Relaxed structures: MgCu2O4

Hydrostatic pressure was applied to MgCu2O4. The atoms and the lattice relaxed at each pressure.

MgCu2O4 (I41/a), relaxed in PBE (Quantum ESPRESSO):
{"group": "I4_1/a", "origin": 2, "cell": {"a": 5.443, "c": 9.426}, "sites": [["Cu", "8d", 0, 0, 0.5], ["Mg", "4a", 0, 0.25, 0.125], ["O", "16f", 0.1592, 0.4523, 0.3274]]}

MgCu2O4 (I41/a), relaxed in WC (SIESTA):
{"group": "I4_1/a", "origin": 2, "cell": {"a": 5.387, "c": 9.323}, "sites": [["Cu", "8d", 0, 0, 0.5], ["Mg", "4a", 0, 0.25, 0.125], ["O", "16f", 0.1543, 0.0506, 0.3249]]}

MgCu2O4 (I41/a), at 1.5 GPa, relaxed in PBE (Quantum ESPRESSO):
{"group": "I4_1/a", "origin": 2, "cell": {"a": 5.42, "c": 9.398}, "sites": [["Cu", "8d", 0, 0, 0.5], ["Mg", "4a", 0, 0.25, 0.125], ["O", "16f", 0.1585, 0.4513, 0.327]]}

MgCu2O4 (I41/a), at 1.5 GPa, relaxed in WC (SIESTA):
{"group": "I4_1/a", "origin": 2, "cell": {"a": 5.365, "c": 9.303}, "sites": [["Cu", "8d", 0, 0, 0.5], ["Mg", "4a", 0, 0.25, 0.125], ["O", "16f", 0.1539, 0.0515, 0.3247]]}

MgCu2O4 (I41/a), at 3 GPa, relaxed in PBE (Quantum ESPRESSO):
{"group": "I4_1/a", "origin": 2, "cell": {"a": 5.398, "c": 9.371}, "sites": [["Cu", "8d", 0, 0, 0.5], ["Mg", "4a", 0, 0.25, 0.125], ["O", "16f", 0.1578, 0.4504, 0.3266]]}

MgCu2O4 (I41/a), at 3 GPa, relaxed in WC (SIESTA):
{"group": "I4_1/a", "origin": 2, "cell": {"a": 5.344, "c": 9.283}, "sites": [["Cu", "8d", 0, 0, 0.5], ["Mg", "4a", 0, 0.25, 0.125], ["O", "16f", 0.1535, 0.0524, 0.3244]]}

MgCu2O4 (I41/a), at 6 GPa, relaxed in PBE (Quantum ESPRESSO):
{"group": "I4_1/a", "origin": 2, "cell": {"a": 5.358, "c": 9.324}, "sites": [["Cu", "8d", 0, 0, 0.5], ["Mg", "4a", 0, 0.25, 0.125], ["O", "16f", 0.1567, 0.4487, 0.3259]]}

MgCu2O4 (I41/a), at 6 GPa, relaxed in WC (SIESTA):
{"group": "I4_1/a", "origin": 2, "cell": {"a": 5.305, "c": 9.244}, "sites": [["Cu", "8d", 0, 0, 0.5], ["Mg", "4a", 0, 0.25, 0.125], ["O", "16f", 0.1526, 0.0539, 0.3239]]}
